Monoclinic Li2YScSe4 from first principles

The starting structure is a calculated one from the Alexandria database (agm004815533).

GPAW relaxed the cell in PBEsol, with GPAW's PBE PAW data sets, plane waves to 500 eV, Gaussian smearing of 0.02 eV. That geometry also served for the hybrid HSE06 (VASP). A copy was also relaxed with the machine-learned potential SevenNet-0.

Computing times, on virtual CPUs of a shared Intel Xeon server
Method | k-points | One run
PBEsol (GPAW) | 4×7×4 | 1.7 min on 2 CPUs
r2SCAN (GPAW) | 4×7×4 | 4.4 min on 2 CPUs
LMBJ (VASP) | 4×7×4 | not given
PBE0 (VASP) | 3×4×3 | not given
HSE06 (VASP) | 3×4×3 | not given
SevenNet-0 | n/a | under 1 s on 1 CPU
One run is the wall time to compute the 8-atom cell from scratch, at fixed geometry with those k-points, plus any analysis of its bands, orbitals and charges, which differs between methods.

data_Li2YScSe4
_symmetry_space_group_name_H-M 'P2/m'
_symmetry_Int_Tables_number 10
_cell_length_a 6.745
_cell_length_b 3.914
_cell_length_c 6.78
_cell_angle_alpha 90
_cell_angle_beta 109.55
_cell_angle_gamma 90
loop_
_atom_site_label
_atom_site_fract_x
_atom_site_fract_y
_atom_site_fract_z
Li1 0 0 0
Li2 0 0.5 0.5
Sc1 0.5 0 0.5
Se1 0.2477 0 0.738
Se2 0.2541 0.5 0.2622
Y1 0.5 0.5 0

Li has 6 Se at 2.72 to 2.82 Å; Y has 6 Se at 2.80 to 2.81 Å; Sc has 6 Se at 2.71 to 2.72 Å.

Property | PBEsol | HSE06 | SevenNet-0
Band gap (eV) | 1.15 | 2.11 | n/a
Formation energy (eV/atom) | −1.665 | n/a | −1.654
Volume per atom (Å³) | 21.09 | n/a | 22.20
Bulk modulus (GPa) | 49 | n/a | 45
Harmonic-mean hole mass (m_e) | 0.54 | n/a | n/a
Shear modulus (GPa) | 31 | n/a | 19

In PBEsol the gap is nearly direct; the valence edge is mainly Se p; the conduction edge is mainly Sc d and Y d. PBE0 typically makes a semiconductor's gap 0.5 eV too wide. The hybrid PBE0 in the program VASP disagrees on the band gap, giving 2.80 eV.

At 0 K, PBEsol finds no imaginary vibration at the zone centre.